Computed properties of LaRuFeP2 (I-4m2)

The starting structure is a calculated one from the Alexandria database (agm005020435).

The geometry is from r2SCAN (our DFT code, 500 eV cutoff) under symmetry constraints. Single-point runs followed with the hybrid HSE06 (our DFT code). Values from PBEsol (our DFT code) and the machine-learned potential MACE-MPA-0 follow a separate relaxation.

Computing times, on virtual CPUs of a shared AMD EPYC server
Method | k-points | One run
r2SCAN (our DFT code) | 10×10×10 | 61 s on 1 CPU
r2SCAN (VASP) | 10×10×10 | not given
PBEsol (our DFT code) | 10×10×10 | 31 s on 1 CPU
r2SCAN (our DFT code, second run) | 10×10×10 | 40 s on 1 CPU
mTASK (VASP) | 10×10×10 | not given
HSE06 (our DFT code) | 10×10×10 | 1.7 min on 8 CPUs
HISS (our DFT code) | 10×10×10 | 78 s on 8 CPUs
MACE-MPA-0 | n/a | under 1 s on 1 CPU
PBEsol+DMFT (w2dynamics) | 10×10×10 | not given
One run is the wall time to compute the 5-atom cell from scratch, at fixed geometry with those k-points, plus any analysis of its bands, orbitals and charges, which differs between methods. DMFT's k-points and times are for primitive cells, which can have fewer atoms, and one run covers its bands and all the iterations of its loop.

The properties listed below are for a state with no moment on Fe. The formation energy's elemental references include orthorhombic P. HSE06 tends to make a metal's bands too wide and its moments too large, so a GGA is often nearer to measurement. The density of states is a broadened average over interpolated bands, and can be 20% or more from the value at the Fermi level itself.

The crystal is tetragonal (I-4m2). Its primitive cell in POSCAR format:
LaRuFeP2
1.0
0 -3.9133 0
-3.9133 0 0
1.9567 -1.9567 -5.5149
P Fe Ru La
2 1 1 1
Direct
0.3522 0.6478 0.2956
0.6478 0.3522 0.7044
0.25 0.25 0.5
0.75 0.75 0.5
0 0 0

At 0 K, PBEsol finds no imaginary vibration at the zone centre.

Property | r2SCAN | HSE06 | PBEsol | MACE-MPA-0
Formation energy (eV/atom) | −0.982 | n/a | −1.060 | −0.990
Volume per atom (Å³) | 16.89 | n/a | 16.25 | 16.75
Bulk modulus (GPa) | n/a | n/a | 129 | 114
Density of states at E_F (states/eV per atom) | 0.63 | 0.45 | 0.63 | n/a
Shear modulus (GPa) | n/a | n/a | 76 | 45
Debye temperature from elasticity (K) | n/a | n/a | 421 | 327
Highest phonon at Γ (cm⁻¹) | n/a | n/a | 425 | 364

It has no band gap in r2SCAN. It has none in HSE06 or HISS either. Dynamical mean-field theory (PBEsol+DMFT in w2dynamics; U = 6.6 eV and J = 0.82 eV on Fe d; U = 4.7 eV and J = 0.62 eV on Ru d; a static U of 2 eV on P p; no 4f states) describes the paramagnet at 600 K. Such results depend on U and J, and some true Mott insulators stay metals. The paramagnet is a Fermi liquid. It has a mass enhancement of 1.2 and no large unscreened d moment.